Relaxed structures: TaO2

In TaO2, every O atom was replaced by S or Se. Each began in the structure of TaO2, and the atoms and the lattice relaxed within its symmetry.

TaO2 (P42/mnm), unstable to distortion according to a learned potential, relaxed in HSE06:
{"group": "P4_2/mnm", "cell": {"a": 4.968, "c": 2.835}, "sites": [["O", "4f", 0.2165, 0.7835, 0.5], ["Ta", "2a", 0, 0, 0]]}

TaSe2 (P42/mnm), relaxed in r2SCAN:
{"group": "P4_2/mnm", "cell": {"a": 6.316, "c": 3.495}, "sites": [["Se", "4f", 0.2061, 0.7939, 0.5], ["Ta", "2a", 0, 0, 0]]}

TaSe2 (P42/mnm), relaxed in PBEsol:
{"group": "P4_2/mnm", "cell": {"a": 6.294, "c": 3.422}, "sites": [["Se", "4f", 0.2087, 0.7913, 0.5], ["Ta", "2a", 0, 0, 0]]}

TaSe2 (P42/mnm), relaxed in HSE06:
{"group": "P4_2/mnm", "cell": {"a": 6.32, "c": 3.456}, "sites": [["Se", "4f", 0.2064, 0.7936, 0.5], ["Ta", "2a", 0, 0, 0]]}
